Computed properties of MnRhZn6 (Fm-3m)

The starting structure is a calculated one, made by putting other elements into a structure from the Materials Project or the Crystallography Open Database and relaxing it with the learned potential PET-OMat.

VASP relaxed the cell in r2SCAN, with PBE PAW potentials (Mn_pv, Zn, Rh_pv), a 500 eV cutoff, Gaussian smearing of 0.1 eV. That geometry also served for all-electron WC (FLEUR). A copy was also relaxed with PBEsol (VASP) and the machine-learned potential MACE-MPA-0.

Computing times, on virtual CPUs of a shared Intel Xeon server
Method | k-points | One run
r2SCAN (VASP) | 9×9×9 | not given
r2SCAN (GPAW) | 9×9×9 | 11 min on 8 CPUs
PBEsol (VASP) | 9×9×9 | not given
WC (FLEUR) | 9×9×9 | not given
MS-B86bl (VASP) | 9×9×9 | not given
MACE-MPA-0 | n/a | under 1 s on 1 CPU
PBEsol+DMFT (w2dynamics) | 14×14×14 | not given
One run is the wall time to compute the 8-atom cell from scratch, at fixed geometry with those k-points, plus any analysis of its bands, orbitals and charges, which differs between methods. DMFT's k-points and times are for primitive cells, which can have fewer atoms, and one run covers its bands and all the iterations of its loop.

r2SCAN tends to overstate a metal's moments. The formation energy's elemental references include antiferromagnetic fcc Mn. The density of states is a broadened average over interpolated bands, and can be 20% or more from the value at the Fermi level itself. The spins were started parallel, and another order may lie lower.

The crystal is cubic (Fm-3m). Its primitive cell in POSCAR format:
MnRhZn6
1.0
0 3.7935 3.7935
3.7935 0 3.7935
3.7935 3.7935 0
Mn Zn Rh
1 6 1
Direct
0 0 0
0.5 0 0
0.5 0 0.5
0 0.5 0.5
0 0.5 0
0.5 0.5 0
0 0 0.5
0.5 0.5 0.5

Property | r2SCAN | PBEsol | MACE-MPA-0 | WC
Formation energy (eV/atom) | −0.194 | −0.144 | −0.167 | n/a
Spin moment per atom (μB) | 0.37 | 0.32 | n/a | 0.31
Volume per atom (Å³) | 13.65 | 13.21 | 14.02 | n/a
Bulk modulus (GPa) | n/a | n/a | 112 | n/a
Density of states at E_F (states/eV per atom) | 0.49 | 0.49 | n/a | 0.49

It has no band gap in r2SCAN, and the states at the Fermi level are mainly Mn d, Rh d and Zn p. Dynamical mean-field theory (PBEsol+DMFT in w2dynamics; U = 6 eV and J = 0.76 eV on Mn d; U = 4.5 eV and J = 0.67 eV on Rh d) describes the paramagnet at 600 K. Such results depend on U and J. The paramagnet is a bad metal, in which d electrons of Mn scatter too strongly to form quasiparticles, so it has no mass enhancement. It has unscreened d moments of up to 2.5 μB.

At 0 K, MACE-MPA-0 finds no imaginary vibration in a supercell of 64 atoms.